Relaxed structures: ScBO3

Hydrostatic pressure was applied to ScBO3. The atoms and the lattice relaxed at each pressure.

ScBO3 (R-3c), at 1.5 GPa, relaxed in PBEsol (VASP):
{"group": "R-3c", "cell": {"a": 4.756, "c": 15.143}, "sites": [["B", "6a", 0, 0, 0.25], ["O", "18e", 0, 0.2906, 0.25], ["Sc", "6b", 0, 0, 0]]}

ScBO3 (R-3c), at 1.5 GPa, relaxed in r2SCAN (VASP):
{"group": "R-3c", "cell": {"a": 4.765, "c": 15.241}, "sites": [["B", "6a", 0, 0, 0.25], ["O", "18e", 0, 0.2892, 0.75], ["Sc", "6b", 0, 0, 0]]}

ScBO3 (R-3c), at 3 GPa, relaxed in PBEsol (VASP):
{"group": "R-3c", "cell": {"a": 4.748, "c": 15.066}, "sites": [["B", "6a", 0, 0, 0.25], ["O", "18e", 0, 0.2908, 0.25], ["Sc", "6b", 0, 0, 0]]}

ScBO3 (R-3c), at 3 GPa, relaxed in r2SCAN (VASP):
{"group": "R-3c", "cell": {"a": 4.757, "c": 15.168}, "sites": [["B", "6a", 0, 0, 0.25], ["O", "18e", 0, 0.2894, 0.75], ["Sc", "6b", 0, 0, 0]]}

ScBO3 (R-3c), at 4.5 GPa, relaxed in PBEsol (VASP):
{"group": "R-3c", "cell": {"a": 4.74, "c": 14.992}, "sites": [["B", "6a", 0, 0, 0.25], ["O", "18e", 0, 0.291, 0.75], ["Sc", "6b", 0, 0, 0]]}

ScBO3 (R-3c), at 4.5 GPa, relaxed in r2SCAN (VASP):
{"group": "R-3c", "cell": {"a": 4.748, "c": 15.097}, "sites": [["B", "6a", 0, 0, 0.25], ["O", "18e", 0, 0.2896, 0.75], ["Sc", "6b", 0, 0, 0]]}
